Relaxed structures: TaNbC

In strained TaNbC, one C atom in 8 was replaced by N, F or P. All runs used one cell of 24 atoms, in which the atoms and the lattice normal to the strained plane relaxed.

TaNbC (C2/m), under +1.5% of biaxial strain in the (11-20) plane, relaxed in PBE:
{"group": "C2/m", "cell": {"a": 5.505, "b": 3.104, "c": 10.094, "beta": 90.0}, "sites": [["C", "4i", 0.0001, 0, 0.7521], ["Nb", "4i", 0.1672, 0.5, 0.3736], ["Ta", "4i", 0.1674, 0.5, 0.8759]]}

N substituting for C in TaNbC (C2/m), under +1.5% of biaxial strain in the (11-20) plane, 1 in 8, relaxed in PBE:
24
Lattice="0 0 6.1944 0 -5.5052 -3.0972 10.0941 0 -3.0972" pbc="T T T"
C 2.504 -5.504 -3.097
Nb 3.771 -3.672 -3.097
Ta 8.845 -3.674 -3.097
Ta 1.256 -4.582 -1.551
Nb 6.321 -4.588 -1.548
C 2.504 -2.751 -1.548
C 7.592 -2.754 -1.548
Nb 3.769 -0.92 -1.548
Ta 8.844 -0.921 -1.548
N 2.488 -5.504 0
Nb 3.77 -3.665 0
Ta 8.85 -3.673 0
Ta 1.255 -1.83 0
Nb 6.313 -1.835 0
C 7.592 -0.001 0
Nb 6.321 -4.588 1.548
C 2.504 -2.751 1.548
C 7.592 -2.754 1.548
Nb 3.769 -0.92 1.548
Ta 8.844 -0.921 1.548
Ta 1.256 -4.582 1.551
Ta 1.255 -1.837 3.097
Nb 6.32 -1.834 3.097
C 7.593 -0.001 3.097

F substituting for C in TaNbC (C2/m), under +1.5% of biaxial strain in the (11-20) plane, 1 in 8, relaxed in PBE:
24
Lattice="0 0 6.2082 0 -5.5052 -3.1041 10.0941 0 -3.1041" pbc="T T T"
C 2.5 -5.504 -3.104
C 7.595 -5.499 -3.104
Nb 3.74 -3.677 -3.104
Ta 8.844 -3.665 -3.104
Nb 6.331 -4.589 -1.553
Ta 1.175 -4.532 -1.635
C 2.501 -2.754 -1.552
C 7.592 -2.751 -1.559
Ta 8.836 -0.916 -1.552
Nb 3.853 -0.976 -1.461
Ta 8.834 -3.669 0
Nb 3.856 -3.556 0
Ta 1.272 -1.828 0
Nb 6.327 -1.838 0
Nb 3.853 -0.976 1.461
Nb 6.331 -4.589 1.553
Ta 1.175 -4.532 1.635
C 2.501 -2.754 1.552
C 7.592 -2.751 1.559
Ta 8.836 -0.916 1.552
Ta 1.177 -1.941 3.104
Nb 6.325 -1.843 3.104
F 2.493 -0.001 3.104
C 7.589 -0.007 3.104

P substituting for C in TaNbC (C2/m), under +1.5% of biaxial strain in the (11-20) plane, 1 in 8, relaxed in PBE:
24
Lattice="0 0 6.3099 0 -5.5052 -3.1549 10.0941 0 -3.1549" pbc="T T T"
C 2.496 -5.504 -3.155
C 7.596 -5.502 -3.155
Nb 3.744 -3.673 -3.155
Ta 8.83 -3.671 -3.155
Ta 1.173 -4.54 -1.651
Nb 6.333 -4.586 -1.581
C 2.496 -2.753 -1.578
C 7.59 -2.753 -1.584
Ta 8.827 -0.919 -1.581
Nb 3.857 -0.974 -1.488
Ta 8.818 -3.674 0
Nb 3.854 -3.568 0
Ta 1.261 -1.832 0
Nb 6.344 -1.833 0
Nb 3.857 -0.974 1.488
Nb 6.333 -4.586 1.581
C 2.496 -2.753 1.578
C 7.59 -2.753 1.584
Ta 8.827 -0.919 1.581
Ta 1.173 -4.54 1.651
Ta 1.177 -1.919 3.155
Nb 6.33 -1.835 3.155
P 2.546 0.001 3.155
C 7.582 -0.003 3.155
